Computed properties of Re2AlGaSi2 (I-4m2)

Re2AlGaSi2 was modelled from ReGaSi (P4/nmm) by making a 1 + 1 superlattice of Ga and Al (100) planes, then rearranging the Al and Ga atoms into a pattern of space group I-4m2.

How was it computed?
VASP relaxed the cell in HSE06, with PBE PAW potentials (Al, Si, Ga_d, Re), a 450 eV cutoff, Gaussian smearing of 0.02 eV, 25% exact exchange screened at 0.2 1/Å, and energies, forces and stresses corrected to twice the k-points along each axis by r2SCAN's change. A copy was also relaxed with r2SCAN (VASP) and the machine-learned potential PET-OMAD-S.

Computing times, on virtual CPUs of a shared Intel Xeon server
Method | k-points | One run
HSE06 (VASP) | 2×2×2 | 5.7 min on 16 CPUs
r2SCAN (VASP) | 4×4×4 | 4.1 min on 4 CPUs
LAK (VASP) | 4×4×4 | 17 min on 1 CPU
TASK (VASP) | 4×4×4 | 8.5 min on 1 CPU
HSEsol (VASP) | 2×2×2 | 4.2 min on 12 CPUs
PET-OMAD-S | n/a | under 1 s on 1 CPU
One run is the wall time to compute the 24-atom cell from scratch, at fixed geometry with those k-points, plus any analysis of its bands, orbitals and charges, which differs between methods. Semilocal runs correct the energies, forces and stresses of HSE06 (VASP) for a coarse k-mesh, and a single run's time leaves them out.

Spin-orbit coupling is left out of the properties listed below, though the crystal holds Re. The HSE06 k-mesh is coarse, which can put its gap about 0.1 eV off.

What does the calculation predict?
Property | Method and value
Band gap (eV) | HSE06 gives 0.98, r2SCAN gives 0.49
Formation energy (eV/atom) | HSE06 gives −0.540, r2SCAN gives −0.434, PET-OMAD-S gives −0.440
Volume per atom (Å³) | HSE06 gives 13.42, r2SCAN gives 13.55, PET-OMAD-S gives 13.49
Bulk modulus (GPa) | PET-OMAD-S gives 202

In HSE06 the gap is indirect; the valence edge is mainly Re d.

What is known of its stability?
At 0 K, PET-OMAD-S finds no imaginary vibration at the zone centre. In HSE06 another ordering, of space group P4mm, lies 4 meV/atom lower.

Where are the atoms?
data_Re2AlGaSi2
_symmetry_space_group_name_H-M 'I-4m2'
_symmetry_Int_Tables_number 119
_cell_length_a 6.336
_cell_length_b 6.336
_cell_length_c 16.045
_cell_angle_alpha 90
_cell_angle_beta 90
_cell_angle_gamma 90
loop_
_atom_site_label
_atom_site_fract_x
_atom_site_fract_y
_atom_site_fract_z
Si1 0 0.2501 0.0425
Si2 0.2498 0 0.4574
Al1 0 0.2514 0.2047
Ga1 0.2476 0 0.2928
Re1 0 0.2507 0.3848
Re2 0.2494 0 0.115